Computed properties of HgIn2I2 (P4/mbm)

The starting structure is a calculated one from the Alexandria database (agm002984004).

Method
VASP relaxed the cell in HSE06, with PBE PAW potentials (In_d, I_GW, Hg), a 450 eV cutoff, Gaussian smearing of 0.02 eV, 25% exact exchange screened at 0.2 1/Å, and energies, forces and stresses corrected to twice the k-points along each axis by r2SCAN's change. That geometry also served for G0W0@r2SCAN (VASP). A copy was also relaxed with r2SCAN (VASP).

Computing times, on virtual CPUs of a shared Intel Xeon server
Method | k-points | One run
HSE06 (VASP) | 2×2×3 | 4.8 min on 12 CPUs
r2SCAN (VASP) | 3×3×5 | 4.2 min on 1 CPU
revTPSS (VASP) | 3×3×5 | 7.8 min on 1 CPU
MVS (VASP) | 3×3×5 | 5.7 min on 1 CPU
M06-HF (VASP) | 2×2×3 | 6.6 min on 12 CPUs
G0W0@r2SCAN (VASP) | 2×2×4 | 30 min on 16 CPUs
One run is the wall time to compute the 10-atom cell from scratch, at fixed geometry with those k-points, plus any analysis of its bands, orbitals and charges, which differs between methods. Semilocal runs correct the energies, forces and stresses of HSE06 (VASP) for a coarse k-mesh, and a single run's time leaves them out.

The G0W0@r2SCAN k-mesh misses a band edge, which was reached by a step of 0.49 eV along the r2SCAN bands. Spin-orbit coupling is left out of the properties listed below, though the crystal holds Hg and I. The formation energy's elemental references include the I2 molecule. The HSE06 k-mesh is coarse, which can put its gap about 0.05 eV off.

Structure
data_HgIn2I2
_symmetry_space_group_name_H-M 'P4/mbm'
_symmetry_Int_Tables_number 127
_cell_length_a 8.928
_cell_length_b 8.928
_cell_length_c 4.695
_cell_angle_alpha 90
_cell_angle_beta 90
_cell_angle_gamma 90
loop_
_atom_site_label
_atom_site_fract_x
_atom_site_fract_y
_atom_site_fract_z
In1 0.3592 0.1408 0
I1 0.17 0.33 0.5
Hg1 0 0 0

Stability
At 0 K, the machine-learned potential PET-MAD-S 1.6 finds no imaginary vibration in a supercell of 80 atoms.

Properties
Property | HSE06 | G0W0@r2SCAN | r2SCAN
Band gap (eV) | 1.48 | 1.73 | 1.20
Formation energy (eV/atom) | −0.440 | n/a | −0.495
Volume per atom (Å³) | 37.43 | n/a | 36.41
Harmonic-mean hole mass (m_e) | 0.48 | n/a | 0.56

In HSE06 the gap is indirect. M06-HF typically makes a semiconductor's gap 4.5 eV too wide. The hybrid M06-HF in the program VASP disagrees on the band gap, giving 5.65 eV. PBEsol in the program GPAW disagrees on the band gap, giving 0.52 eV.